AgNiSnO4 (Imma)

The starting structure is that of LiFeSnO4 (Imma), with Fe replaced by Ni, and Li replaced by Ag.

VASP relaxed the atoms and the lattice in PBE+U, with PBE PAW potentials (O, Ni_pv, Ag, Sn_d), a 520 eV cutoff, Gaussian smearing of 0.05 eV, U = 6.2 eV on Ni d and 5×5×5 k-points along the computed cell's own vectors. r2SCAN was run once at that geometry, with no U, from the same starting spins. The spins are collinear and spin–orbit coupling is left out, so no moment has an orbital part. An atom's moment is the part within a sphere round it, so the atoms' moments needn't add up to the cell's. In a test, such moments on V to Ni lay typically 0.2 to 0.4 μB from measured ordered moments. In a test, a search of spin orders like the one below ended with antiparallel spins for three in four known antiferromagnets, and with parallel ones for seven in eight ferromagnets.

Computing times, on virtual CPUs of a shared Intel Xeon server
Method | k-points | Work | Runs | Total CPU time
PBE+U (VASP) | 5×5×5 | 1 cell of 14 atoms, relaxed | 16 | 7.8 h
r2SCAN (VASP) | 5×5×5 | 1 cell of 14 atoms, fixed geometry | 1 | 29 min
A total includes any relaxation, mostly from another method's geometry, and further runs for band edges, spin states, other properties or references, whose cells and meshes can differ.

In a metal, r2SCAN tends to overstate moments. The PBE+U formation energy is against the pure elements, each relaxed by the same method but with no U on Ni. It includes the fitted corrections of Wang et al. (2021) that the Materials Project uses: −0.687 eV for each O and −2.541 eV for each Ni. In a test on known compounds, such values lay typically 0.05 eV per atom from measured enthalpies, and over 0.18 in one case of ten. It doesn't show whether the crystal is stable against other compounds.

The crystal is orthorhombic (Imma). Its 14-atom cell in extended XYZ format, in Å:
14
Lattice="-3.1124 3.2213 4.5119 3.1124 -3.2213 4.5119 3.1124 3.2213 -4.5119" pbc="T T T"
O 3.112 0.267 2.432
O 3.112 2.955 2.432
O 0 0.267 2.08
O 0 2.955 2.08
O 1.378 4.832 -0.108
O 1.734 1.611 4.403
O 1.734 -1.611 4.62
O 1.378 1.611 0.108
Ni -1.556 1.611 2.256
Ni 1.556 1.611 2.256
Ag 0 1.611 5.831
Ag 3.112 1.611 -1.319
Sn 0 3.221 0
Sn 0 0 0

Spin moments in μB, in the same order of atoms:
PBE+U: −0.13 −0.13 −0.13 −0.13 −0.04 −0.04 −0.04 −0.04 1.69 1.69 −0.31 −0.31 0.01 0.01
r2SCAN: −0.07 −0.07 −0.07 −0.07 0.01 0.01 0.01 0.01 1.34 1.34 −0.22 −0.22 0.01 0.01

Property | Method and value
Net spin moment of the 14-atom cell | PBE+U gives 2.00 μB, r2SCAN gives 2.00 μB
Formation energy | PBE+U gives −1.302 eV/atom
Volume | PBE+U gives 12.92 Å³ per atom

In PBE+U the state given has parallel spins, and no gap or one of under 0.1 eV. Its spins started with sizes of 1 μB on Ni. The crystal was first relaxed from a start with parallel spins, and two other patterns of signs were then tried at that geometry. The first state is the one given. The nearest other had antiparallel spins that cancel, and lay 39 meV per atom of Ni above it. An order that wasn't tried may lie lower. The relaxation kept the symmetry of the atoms and their starting spins. Any distortions of under 0.02 Å were then averaged out.